BaSrCaTeO6 (Cm)

This crystal was built from Sr2ZnTeO6 (C2/m) by replacing 50% of the Sr by Ba in an ordered pattern, then replacing Zn by Ca.

PBEsol: plane-wave DFT (our DFT code), gave the structure
HSE06: hybrid DFT (VASP), relaxed for itself
SevenNet-0: machine-learned potential, relaxed for itself
r2SCAN: meta-GGA DFT (our DFT code), relaxed for itself

Computing times, on virtual CPUs of a shared AMD EPYC server
Method | k-points | One run
PBEsol (our DFT code) | 6×6×6 | 88 s on 1 CPU
r2SCAN (our DFT code) | 6×6×6 | 61 s on 1 CPU
RS-DDH (VASP) | 3×3×3 | not given
HSE06 (VASP) | 3×3×3 | not given
SevenNet-0 | n/a | under 1 s on 1 CPU
One run is the wall time to compute the 10-atom cell from scratch, at fixed geometry with those k-points, plus any analysis of its bands, orbitals and charges, which differs between methods. One run of RS-DDH (VASP) leaves out the run for its permittivity. Semilocal runs correct the energies, forces and stresses of HSE06 (VASP) for a coarse k-mesh, and a single run's time leaves them out.

Spin-orbit coupling is left out of the properties listed below, though the crystal holds Te. The HSE06 k-mesh is coarse, which can put its gap about 0.05 eV off.

data_BaSrCaTeO6
_symmetry_space_group_name_H-M 'Cm'
_symmetry_Int_Tables_number 8
_cell_length_a 10.108
_cell_length_b 5.847
_cell_length_c 5.905
_cell_angle_alpha 90
_cell_angle_beta 125.13
_cell_angle_gamma 90
loop_
_atom_site_label
_atom_site_fract_x
_atom_site_fract_y
_atom_site_fract_z
O1 0.27 0 0.2132
O2 0.7281 0 0.8037
O3 0.0369 0.2727 0.3022
O4 0.4641 0.2401 0.6849
Ca1 0.9994 0 0
Ba1 0.2487 0 0.7465
Sr1 0.7519 0 0.2629
Te1 0.5001 0 0.4996

Sr has 5 O at 2.58 to 2.67 Å; Ca has 6 O at 2.26 to 2.28 Å; Te has 6 O at 1.93 to 1.94 Å.

Property | PBEsol | HSE06 | SevenNet-0 | r2SCAN
Band gap (eV) | 3.41 | 5.35 | n/a | 4.22
Formation energy (eV/atom) | −2.462 | −2.473 | −2.413 | −2.610
Volume per atom (Å³) | 14.27 | 14.42 | 14.95 | 14.44
Mean static permittivity | 21.3 | n/a | n/a | 18.6
Bulk modulus (GPa) | n/a | n/a | n/a | 119
Harmonic-mean electron mass (m_e) | 0.497 | 0.455 | n/a | 0.501

In PBEsol the gap is indirect; the valence edge is mainly O p.

At 0 K, PBEsol finds almost no stiffness against one strain, though r2SCAN finds no imaginary vibration at the zone centre.